Relaxed structures: Al6PAs5

Biaxial strain was applied to Al6PAs5 in the (001) plane. Positive strain is tensile. The atoms and the rest of the lattice relaxed, so that the only stress is the imposed one.

Al6PAs5 (C222), relaxed in OFR2 (VASP):
{"group": "C222", "cell": {"a": 5.631, "b": 16.885, "c": 5.63}, "sites": [["Al", "4k", 0.25, 0.25, 0.2477], ["Al", "8l", 0.2452, 0.4186, 0.7447], ["As", "2a", 0, 0, 0], ["As", "4g", 0, 0.3347, 0], ["As", "4h", 0, 0.1661, 0.5], ["P", "2c", 0, 0.5, 0.5]]}

Al6PAs5 (C222), -1.5% biaxial strain in the (001) plane, relaxed in r2SCAN (VASP):
{"group": "C222", "cell": {"a": 5.557, "b": 16.668, "c": 5.721}, "sites": [["Al", "4k", 0.25, 0.25, 0.2474], ["Al", "8l", 0.2453, 0.4186, 0.7446], ["As", "2a", 0, 0, 0], ["As", "4g", 0, 0.3348, 0], ["As", "4h", 0, 0.1662, 0.5], ["P", "2c", 0, 0.5, 0.5]]}

Al6PAs5 (C222), -1.5% biaxial strain in the (001) plane, relaxed in PBEsol (VASP):
{"group": "C222", "cell": {"a": 5.561, "b": 16.678, "c": 5.73}, "sites": [["Al", "4k", 0.25, 0.25, 0.247], ["Al", "8l", 0.2452, 0.4187, 0.7442], ["As", "2a", 0, 0, 0], ["As", "4g", 0, 0.335, 0], ["As", "4h", 0, 0.1662, 0.5], ["P", "2c", 0, 0.5, 0.5]]}

Al6PAs5 (C222), -1.5% biaxial strain in the (001) plane, relaxed in OFR2 (VASP):
{"group": "C222", "cell": {"a": 5.547, "b": 16.632, "c": 5.713}, "sites": [["Al", "4k", 0.25, 0.25, 0.2473], ["Al", "8l", 0.2452, 0.4186, 0.7445], ["As", "2a", 0, 0, 0], ["As", "4g", 0, 0.3349, 0], ["As", "4h", 0, 0.1662, 0.5], ["P", "2c", 0, 0.5, 0.5]]}

Al6PAs5 (C222), -0.75% biaxial strain in the (001) plane, relaxed in r2SCAN (VASP):
{"group": "C222", "cell": {"a": 5.6, "b": 16.795, "c": 5.682}, "sites": [["Al", "4k", 0.25, 0.25, 0.2474], ["Al", "8l", 0.2453, 0.4186, 0.7445], ["As", "2a", 0, 0, 0], ["As", "4g", 0, 0.3348, 0], ["As", "4h", 0, 0.1662, 0.5], ["P", "2c", 0, 0.5, 0.5]]}

Al6PAs5 (C222), -0.75% biaxial strain in the (001) plane, relaxed in PBEsol (VASP):
{"group": "C222", "cell": {"a": 5.603, "b": 16.805, "c": 5.688}, "sites": [["Al", "4k", 0.25, 0.25, 0.2471], ["Al", "8l", 0.2452, 0.4187, 0.7442], ["As", "2a", 0, 0, 0], ["As", "4g", 0, 0.335, 0], ["As", "4h", 0, 0.1662, 0.5], ["P", "2c", 0, 0.5, 0.5]]}

Al6PAs5 (C222), -0.75% biaxial strain in the (001) plane, relaxed in OFR2 (VASP):
{"group": "C222", "cell": {"a": 5.589, "b": 16.759, "c": 5.672}, "sites": [["Al", "4k", 0.25, 0.25, 0.2475], ["Al", "8l", 0.2452, 0.4186, 0.7446], ["As", "2a", 0, 0, 0], ["As", "4g", 0, 0.3348, 0], ["As", "4h", 0, 0.1661, 0.5], ["P", "2c", 0, 0.5, 0.5]]}

Al6PAs5 (C222), +0.75% biaxial strain in the (001) plane, relaxed in r2SCAN (VASP):
{"group": "C222", "cell": {"a": 5.684, "b": 17.049, "c": 5.601}, "sites": [["Al", "4k", 0.25, 0.25, 0.2475], ["Al", "8l", 0.2453, 0.4186, 0.7445], ["As", "2a", 0, 0, 0], ["As", "4g", 0, 0.3347, 0], ["As", "4h", 0, 0.1661, 0.5], ["P", "2c", 0, 0.5, 0.5]]}

Al6PAs5 (C222), +0.75% biaxial strain in the (001) plane, relaxed in PBEsol (VASP):
{"group": "C222", "cell": {"a": 5.688, "b": 17.059, "c": 5.602}, "sites": [["Al", "4k", 0.25, 0.25, 0.2471], ["Al", "8l", 0.2452, 0.4187, 0.7441], ["As", "2a", 0, 0, 0], ["As", "4g", 0, 0.3349, 0], ["As", "4h", 0, 0.1662, 0.5], ["P", "2c", 0, 0.5, 0.5]]}

Al6PAs5 (C222), +0.75% biaxial strain in the (001) plane, relaxed in OFR2 (VASP):
{"group": "C222", "cell": {"a": 5.673, "b": 17.012, "c": 5.588}, "sites": [["Al", "4k", 0.25, 0.25, 0.2478], ["Al", "8l", 0.2452, 0.4186, 0.7448], ["As", "2a", 0, 0, 0], ["As", "4g", 0, 0.3347, 0], ["As", "4h", 0, 0.1661, 0.5], ["P", "2c", 0, 0.5, 0.5]]}

Al6PAs5 (C222), +1.5% biaxial strain in the (001) plane, relaxed in r2SCAN (VASP):
{"group": "C222", "cell": {"a": 5.726, "b": 17.176, "c": 5.56}, "sites": [["Al", "4k", 0.25, 0.25, 0.2475], ["Al", "8l", 0.2453, 0.4185, 0.7445], ["As", "2a", 0, 0, 0], ["As", "4g", 0, 0.3347, 0], ["As", "4h", 0, 0.1661, 0.5], ["P", "2c", 0, 0.5, 0.5]]}

Al6PAs5 (C222), +1.5% biaxial strain in the (001) plane, relaxed in PBEsol (VASP):
{"group": "C222", "cell": {"a": 5.73, "b": 17.186, "c": 5.558}, "sites": [["Al", "4k", 0.25, 0.25, 0.2472], ["Al", "8l", 0.2452, 0.4186, 0.7441], ["As", "2a", 0, 0, 0], ["As", "4g", 0, 0.3348, 0], ["As", "4h", 0, 0.1662, 0.5], ["P", "2c", 0, 0.5, 0.5]]}

Al6PAs5 (C222), +1.5% biaxial strain in the (001) plane, relaxed in OFR2 (VASP):
{"group": "C222", "cell": {"a": 5.715, "b": 17.139, "c": 5.545}, "sites": [["Al", "4k", 0.25, 0.25, 0.2478], ["Al", "8l", 0.2452, 0.4185, 0.7448], ["As", "2a", 0, 0, 0], ["As", "4g", 0, 0.3346, 0], ["As", "4h", 0, 0.1661, 0.5], ["P", "2c", 0, 0.5, 0.5]]}

Al6PAs5 (C222), +1.5% biaxial strain in the (001) plane, other dimensions held, relaxed in r2SCAN (VASP):
{"group": "C222", "cell": {"a": 5.726, "b": 17.176, "c": 5.642}, "sites": [["Al", "4k", 0.25, 0.25, 0.2475], ["Al", "8l", 0.2453, 0.4186, 0.7446], ["As", "2a", 0, 0, 0], ["As", "4g", 0, 0.3347, 0], ["As", "4h", 0, 0.1661, 0.5], ["P", "2c", 0, 0.5, 0.5]]}

Al6PAs5 (C222), +1.5% biaxial strain in the (001) plane, other dimensions held, relaxed in PBEsol (VASP):
{"group": "C222", "cell": {"a": 5.73, "b": 17.186, "c": 5.645}, "sites": [["Al", "4k", 0.25, 0.25, 0.2472], ["Al", "8l", 0.2451, 0.4187, 0.7442], ["As", "2a", 0, 0, 0], ["As", "4g", 0, 0.3348, 0], ["As", "4h", 0, 0.1662, 0.5], ["P", "2c", 0, 0.5, 0.5]]}

Al6PAs5 (C222), +1.5% biaxial strain in the (001) plane, other dimensions held, relaxed in OFR2 (VASP):
{"group": "C222", "cell": {"a": 5.715, "b": 17.139, "c": 5.63}, "sites": [["Al", "4k", 0.25, 0.25, 0.2477], ["Al", "8l", 0.2453, 0.4185, 0.7448], ["As", "2a", 0, 0, 0], ["As", "4g", 0, 0.3347, 0], ["As", "4h", 0, 0.1661, 0.5], ["P", "2c", 0, 0.5, 0.5]]}
